Magnetic moments of Cs4K2Co2O5 (C2/m)

The starting structure is that of Rb4K2Fe2O5 (C2/m), with Fe replaced by Co, and Rb replaced by Cs.

VASP relaxed the atoms and the lattice in PBE+U, with PBE PAW potentials (O, K_sv, Co, Cs_sv), a 520 eV cutoff, Gaussian smearing of 0.05 eV, U = 3.32 eV on Co d and 4×4×3 k-points along the computed cell's own vectors. r2SCAN was run once at that geometry, with no U, from the same starting spins. The spins are collinear and spin–orbit coupling is left out, so no moment has an orbital part. An atom's moment is the part within a sphere round it, so the atoms' moments needn't add up to the cell's. In a test, such moments on V to Ni lay typically 0.2 to 0.4 μB from measured ordered moments. In a test, a search of spin orders like the one below ended with antiparallel spins for three in four known antiferromagnets, and with parallel ones for seven in eight ferromagnets.

Computing times, on virtual CPUs of a shared server
Method | k-points | Work | Runs | Total CPU time
PBE+U (VASP) | 4×4×3 | 1 cell of 13 atoms, relaxed | 8 | 4.4 h
r2SCAN (VASP) | 4×4×3 | 1 cell of 13 atoms, fixed geometry | 1 | 37 min
A total includes any relaxation, mostly from another method's geometry, and further runs for band edges, spin states, other properties or references, whose cells and meshes can differ.

The PBE+U formation energy is against the pure elements, each relaxed by the same method but with no U on Co. It includes the fitted corrections of Wang et al. (2021) that the Materials Project uses: −0.687 eV for each O and −1.638 eV for each Co. In a test on known compounds, such values lay typically 0.05 eV per atom from measured enthalpies, and over 0.18 in one case of ten. It doesn't show whether the crystal is stable against other compounds.

The crystal is monoclinic (C2/m). Its 13-atom cell in POSCAR format:
Cs4K2Co2O5
1.0
3.5893 -6.0828 -0.116
3.5893 6.0828 -0.116
-0.2433 0 7.1254
O K Co Cs
5 2 2 4
Direct
0 0 0.5
0.593 0.863 0.2045
0.407 0.137 0.7955
0.137 0.407 0.7955
0.863 0.593 0.2045
0.772 0.228 0
0.228 0.772 0
0.8077 0.8077 0.2915
0.1923 0.1923 0.7085
0.76 0.24 0.5
0.24 0.76 0.5
0.3251 0.3251 0.1893
0.6749 0.6749 0.8107

Spin moments in μB, in the same order of atoms:
PBE+U: 0.00 0.14 −0.14 −0.14 0.14 0.00 0.00 2.52 −2.52 0.00 0.00 0.00 0.00
r2SCAN: 0.00 0.19 −0.19 −0.19 0.19 0.00 0.00 2.45 −2.45 0.00 0.00 0.00 0.00

Net spin moment of the 13-atom cell: PBE+U gives 0.00 μB, r2SCAN gives 0.00 μB
Formation energy: PBE+U gives −1.394 eV/atom
Volume: PBE+U gives 23.91 Å³ per atom

In PBE+U the state given has antiparallel spins that cancel, and a gap at the computed k-points. Its spins started with sizes of 4 μB on Co. The crystal was first relaxed from a start with parallel spins, and two other patterns of signs were then tried at that geometry. The lower lay 47 meV per atom of Co below the first state, so it was relaxed in its turn and is the one given. The first had parallel spins, with a net moment of 6.00 μB for this cell. An order that wasn't tried may lie lower. The relaxation kept the symmetry of the atoms and their starting spins. Any distortions of under 0.02 Å were then averaged out.